Computed properties of NaAlTe2 (R-3m)

This crystal was modelled from NaAlO2 (R-3m) by replacing O by Te.

How was it computed?
We optimised the atoms and lattice with plane-wave r2SCAN in VASP, keeping the symmetry. We then ran the hybrid HSE06 (VASP) on the result.

Computing times, on virtual CPUs of a shared Intel Xeon server
Method | k-points | One run
r2SCAN (VASP) | 9×9×9 | 2 min on 1 CPU
MS-B86bl (VASP) | 9×9×9 | 2.4 min on 1 CPU
r2SCAN+D3(BJ) (VASP) | 9×9×9 | 3.4 min on 1 CPU
CAM-B3LYP (VASP) | 5×5×5 | 6.4 min on 2 CPUs
HSE06 (VASP) | 5×5×5 | 5.7 min on 2 CPUs
RPA@r2SCAN (VASP) | n/a | 65 min on 16 CPUs
One run is the wall time to compute the 4-atom cell from scratch, at fixed geometry with those k-points, plus any analysis of its bands, orbitals and charges, which differs between methods. The RPA's time for a cell covers about twenty starts of its program, on the primitive cell and several k-meshes, which count as one run.

Spin-orbit coupling is left out of the gap, though the crystal holds Te. A mobility here is the drift mobility that phonons alone allow, with no impurities, defects or alloy disorder; a Hall mobility can be 0.6 to 2 times that. It is from the Boltzmann equation at the r2SCAN geometry, with bands fitted to a separate HSE06 run and spin–orbit coupling added. The phonons and couplings are PBEsol's, as the program for them takes no meta-GGA. The phonons are adjusted to match the speeds of sound and zone-centre vibrations of r2SCAN (VASP), and PBEsol's permittivity is lowered by a rule tuned to measured ones. In tests with r2SCAN the mobility was 0.7 to 1.2 times the highest measured one for the purest crystals (Si, Ge, GaAs and InP). Across 33 crystals this ratio was typically 1.3, as it was with PBEsol, and between 0.8 and 5 in four cases out of five. A change of under about 10% can be numerical.

Where are the atoms?
data_NaAlTe2
_symmetry_space_group_name_H-M 'R-3m'
_symmetry_Int_Tables_number 166
_cell_length_a 4.086
_cell_length_b 4.086
_cell_length_c 22.519
_cell_angle_alpha 90
_cell_angle_beta 90
_cell_angle_gamma 120
loop_
_atom_site_label
_atom_site_fract_x
_atom_site_fract_y
_atom_site_fract_z
Te1 0 0 0.2355
Na1 0 0 0
Al1 0 0 0.5

What is known of its stability?
At 0 K, r2SCAN finds no imaginary vibration at the zone centre. The RPA's numerical error is about 5 meV per atom in a crystal with a clear gap and 15 in one without, or at times three times that, so it doesn't resolve smaller differences. In RPA@r2SCAN (VASP), at the r2SCAN geometry, this crystal's formation energy from the elements is −0.831 eV/atom.

What does the calculation predict?
Method | Band gap (eV) | Formation energy (eV/atom) | Volume per atom (Å³) | Electron mobility at 300 K (mean over directions), in cm²/(V s)
r2SCAN | 0.69 | −0.749 | 27.14 | 143.2
HSE06 | 0.88 | n/a | n/a | n/a

In r2SCAN the gap is indirect; the valence edge is mainly Te p; the conduction edge is mainly Al s and Te p. CAM-B3LYP typically makes a semiconductor's gap 2.5 eV too wide. The hybrid CAM-B3LYP in the program VASP disagrees on the band gap, giving 3.45 eV. PBEsol in the program Quantum ESPRESSO disagrees on the band gap, giving 0.28 eV.

What has been measured?
A sample of this composition has been made, with a cell that fits I4/mcm (quoted by Elbaa et al., 2026).